Relaxed structures: NaCo5O3F5

A uniaxial stress strained NaCo5O3F5 along [010]. Positive strain is tensile. Indices refer to the conventional cell of the ordered crystal (Cm). On the hexagonal axes of the simpler crystal in which O and F aren't told apart, [010] is of the type <11-20>. The atoms and the rest of the lattice relaxed, so that the only stress is the imposed one.

NaCo5O3F5 (Cm), -3% uniaxial strain along [010], spin-polarized, not the ground state, relaxed in PBE:
{"group": "Cm", "cell": {"a": 10.712, "b": 5.813, "c": 6.262, "beta": 123.62}, "sites": [["Co", "2a", 0.0376, 0, 0.0828], ["Co", "2a", 0.2094, 0.5, 0.1951], ["Co", "2a", 0.3776, 0, 0.6243], ["Co", "4b", 0.1244, 0.2747, 0.6117], ["F", "2a", 0.1214, 0, 0.8592], ["F", "4b", 0.3759, 0.257, 0.378], ["F", "4b", 0.376, 0.2627, 0.8679], ["Na", "2a", 0.3695, 0, 0.1133], ["O", "2a", 0.1018, 0.5, 0.8295], ["O", "2a", 0.1261, 0.5, 0.3858], ["O", "2a", 0.1541, 0, 0.4446]]}

NaCo5O3F5 (Cm), -1.5% uniaxial strain along [010], spin-polarized, not the ground state, relaxed in PBE:
{"group": "Cm", "cell": {"a": 10.633, "b": 5.903, "c": 6.26, "beta": 123.67}, "sites": [["Co", "2a", 0.0357, 0, 0.0815], ["Co", "2a", 0.2102, 0.5, 0.197], ["Co", "2a", 0.3787, 0, 0.6241], ["Co", "4b", 0.1243, 0.2738, 0.6115], ["F", "2a", 0.1198, 0, 0.8592], ["F", "4b", 0.3754, 0.2557, 0.3762], ["F", "4b", 0.3762, 0.2619, 0.8687], ["Na", "2a", 0.3694, 0, 0.1124], ["O", "2a", 0.1038, 0.5, 0.8305], ["O", "2a", 0.127, 0.5, 0.3883], ["O", "2a", 0.1535, 0, 0.4443]]}

NaCo5O3F5 (Cm), +1.5% uniaxial strain along [010], spin-polarized, not the ground state, relaxed in PBE:
{"group": "Cm", "cell": {"a": 10.559, "b": 6.083, "c": 6.212, "beta": 123.93}, "sites": [["Co", "2a", 0.0326, 0, 0.0785], ["Co", "2a", 0.2142, 0.5, 0.1996], ["Co", "2a", 0.3777, 0, 0.6238], ["Co", "4b", 0.1255, 0.2753, 0.6105], ["F", "2a", 0.1177, 0, 0.8574], ["F", "4b", 0.3746, 0.2537, 0.3745], ["F", "4b", 0.3764, 0.2613, 0.8713], ["Na", "2a", 0.3692, 0, 0.112], ["O", "2a", 0.1036, 0.5, 0.8286], ["O", "2a", 0.1297, 0.5, 0.3922], ["O", "2a", 0.1524, 0, 0.4454]]}

NaCo5O3F5 (Cm), +3% uniaxial strain along [010], spin-polarized, not the ground state, relaxed in PBE:
{"group": "Cm", "cell": {"a": 10.663, "b": 6.173, "c": 6.149, "beta": 124.49}, "sites": [["Co", "2a", 0.1233, 0.5, 0.3725], ["Co", "2a", 0.2805, 0, 0.7959], ["Co", "2a", 0.47, 0.5, 0.9269], ["Co", "4b", 0.3731, 0.2249, 0.3929], ["F", "2a", 0.3823, 0.5, 0.1432], ["F", "4b", 0.1243, 0.2452, 0.6227], ["F", "4b", 0.1248, 0.239, 0.1277], ["Na", "2a", 0.1316, 0.5, 0.8862], ["O", "2a", 0.3466, 0.5, 0.5546], ["O", "2a", 0.3705, 0, 0.6083], ["O", "2a", 0.4009, 0, 0.1759]]}
